Relaxed structures: HfZrS4

In HfZrS4, one Zr atom in 4 was replaced by Al or Sb. All runs used one cell of 24 atoms, in which the atoms and the lattice relaxed.

HfZrS4 (P-3m1), relaxed in LDA (VASP):
{"group": "P-3m1", "cell": {"a": 3.583, "c": 11.322}, "sites": [["Hf", "1a", 0, 0, 0], ["S", "2d", "1/3", "2/3", 0.371], ["S", "2d", "1/3", "2/3", 0.8735], ["Zr", "1b", 0, 0, 0.5]]}

Al substituting for Zr in HfZrS4 (P-3m1), 1 in 4, relaxed in PBE+D3(BJ) (GPAW):
{"group": "P-3m1", "cell": {"a": 7.195, "c": 11.338}, "sites": [["Al", "1b", 0, 0, 0.5], ["Hf", "1a", 0, 0, 0], ["Hf", "3e", 0, 0.5, 0], ["S", "2d", "1/3", "2/3", 0.3695], ["S", "2d", "1/3", "2/3", 0.8709], ["S", "6i", 0.1602, 0.3203, 0.6246], ["S", "6i", 0.1666, 0.3332, 0.1287], ["Zr", "3f", 0, 0.5, 0.5]]}

Al substituting for Zr in HfZrS4 (P-3m1), 1 in 4, relaxed in LDA (VASP):
{"group": "P-3m1", "cell": {"a": 7.114, "c": 11.203}, "sites": [["Al", "1b", 0, 0, 0.5], ["Hf", "1a", 0, 0, 0], ["Hf", "3e", 0, 0.5, 0], ["S", "2d", "1/3", "2/3", 0.368], ["S", "2d", "1/3", "2/3", 0.8709], ["S", "6i", 0.1601, 0.3202, 0.6261], ["S", "6i", 0.1666, 0.3332, 0.1288], ["Zr", "3f", 0, 0.5, 0.5]]}

Sb substituting for Zr in HfZrS4 (P-3m1), 1 in 4, spin-polarized, relaxed in PBE+D3(BJ) (GPAW):
{"group": "P-3m1", "cell": {"a": 7.285, "c": 11.463}, "sites": [["Hf", "1a", 0, 0, 0], ["Hf", "3e", 0, 0.5, 0], ["S", "2d", "1/3", "2/3", 0.3729], ["S", "2d", "1/3", "2/3", 0.8738], ["S", "6i", 0.1668, 0.3336, 0.1255], ["S", "6i", 0.1686, 0.3373, 0.6283], ["Sb", "1b", 0, 0, 0.5], ["Zr", "3f", 0, 0.5, 0.5]]}

Sb substituting for Zr in HfZrS4 (P-3m1), 1 in 4, spin-polarized, relaxed in LDA (VASP):
{"group": "P-3m1", "cell": {"a": 7.21, "c": 11.326}, "sites": [["Hf", "1a", 0, 0, 0], ["Hf", "3e", 0, 0.5, 0], ["S", "2d", "1/3", "2/3", 0.3716], ["S", "2d", "1/3", "2/3", 0.8737], ["S", "6i", 0.1668, 0.3337, 0.1253], ["S", "6i", 0.169, 0.338, 0.6298], ["Sb", "1b", 0, 0, 0.5], ["Zr", "3f", 0, 0.5, 0.5]]}
